Ni5GeAs2 (Immm)

The starting structure is a calculated one from the Alexandria database (agm005987755).

Our DFT code relaxed the cell in r2SCAN, with our DFT code's soft PAW datasets, plane waves to 500 eV, Gaussian smearing of 0.1 eV. That geometry also served for the hybrid HSE06 (our DFT code). A copy was also relaxed with PBEsol (our DFT code) and the machine-learned potential PET-OMat-S.

Computing times, on virtual CPUs of a shared Intel Xeon server
Method | k-points | One run
r2SCAN (our DFT code) | 10×10×10 | 2.4 min on 2 CPUs
r2SCAN (VASP) | 10×10×10 | not given
PBEsol (our DFT code) | 10×10×10 | 1.8 min on 2 CPUs
r2SCAN+rVV10 (our DFT code) | 10×10×10 | 2.9 min on 1 CPU
HSE06 (our DFT code) | 10×10×10 | 3.5 min on 16 CPUs
HISS (our DFT code) | 10×10×10 | 4.5 min on 16 CPUs
PET-OMat-S | n/a | under 1 s on 1 CPU
PBEsol+DMFT (w2dynamics) | 10×10×10 | not given
One run is the wall time to compute the 8-atom cell from scratch, at fixed geometry with those k-points, plus any analysis of its bands, orbitals and charges, which differs between methods. DMFT's k-points and times are for primitive cells, which can have fewer atoms, and one run covers its bands and all the iterations of its loop.

The properties listed below are for a state with no moment on Ni. HSE06 tends to make a metal's bands too wide and its moments too large, so a GGA is often nearer to measurement. The density of states is a broadened average over interpolated bands, and can be 20% or more from the value at the Fermi level itself.

The crystal is orthorhombic (Immm). Its primitive cell in extended XYZ format, in Å:
8
Lattice="-3.6012 0 0 0 4.9944 0 1.8006 -2.4972 -5.6116" pbc="T T T"
Ni 0 0 0
Ni -1.801 3.748 -1.299
Ni 0 -1.25 -4.313
Ni -1.801 1.247 -1.299
Ni 0 1.25 -4.313
Ge 0 2.497 0
As -1.801 2.497 -3.261
As 0 0 -2.35

At 0 K, PBEsol finds no imaginary vibration at the zone centre.

Formation energy (eV/atom): r2SCAN gives −0.232, PBEsol gives −0.301, PET-OMat-S gives −0.248
Volume per atom (Å³): r2SCAN gives 12.62, PBEsol gives 12.46, PET-OMat-S gives 12.96
Bulk modulus (GPa): PBEsol gives 179, PET-OMat-S gives 156
Density of states at E_F (states/eV per atom): r2SCAN gives 0.64, HSE06 gives 0.39, PBEsol gives 0.68
Shear modulus (GPa): PBEsol gives 61, PET-OMat-S gives 53
Debye temperature from elasticity (K): PBEsol gives 384, PET-OMat-S gives 360
Highest phonon at Γ (cm⁻¹): PBEsol gives 308, PET-OMat-S gives 292

It has no band gap in r2SCAN, and the states at the Fermi level are mainly Ni d. It has none in HSE06 or HISS either. Dynamical mean-field theory (PBEsol+DMFT in w2dynamics; U = 8.5 eV and J = 0.93 eV on Ni d; a static U of 2 eV on As p) describes the paramagnet at 600 K. Such results depend on U and J, and some true Mott insulators stay metals. The paramagnet is a Fermi liquid. It has a mass enhancement of 1.3 and no large unscreened d moment.